Relaxed structures: CrMoN2

Biaxial strain was applied to CrMoN2 in the (0001) plane. Positive strain is tensile. The atoms and the rest of the lattice relaxed, so that the only stress is the imposed one.

CrMoN2 (P-3m1), -1.5% biaxial strain in the (0001) plane, relaxed in PBE (doubtful):
{"group": "P-3m1", "cell": {"a": 2.753, "c": 5.441}, "sites": [["Cr", "1a", 0, 0, 0], ["Mo", "1b", 0, 0, 0.5], ["N", "2d", "1/3", "2/3", 0.7686]]}

CrMoN2 (P-3m1), +1.5% biaxial strain in the (0001) plane, relaxed in PBE (doubtful):
{"group": "P-3m1", "cell": {"a": 2.837, "c": 5.354}, "sites": [["Cr", "1a", 0, 0, 0], ["Mo", "1b", 0, 0, 0.5], ["N", "2d", "1/3", "2/3", 0.7679]]}

CrMoN2 (P-3m1), +3% biaxial strain in the (0001) plane, relaxed in PBE (doubtful):
{"group": "P-3m1", "cell": {"a": 2.879, "c": 5.314}, "sites": [["Cr", "1a", 0, 0, 0], ["Mo", "1b", 0, 0, 0.5], ["N", "2d", "1/3", "2/3", 0.7674]]}

CrMoN2 (P-3m1), +3% biaxial strain in the (0001) plane, other dimensions held, relaxed in PBE (doubtful):
{"group": "P-3m1", "cell": {"a": 2.879, "c": 5.398}, "sites": [["Cr", "1a", 0, 0, 0], ["Mo", "1b", 0, 0, 0.5], ["N", "2d", "1/3", "2/3", 0.7671]]}
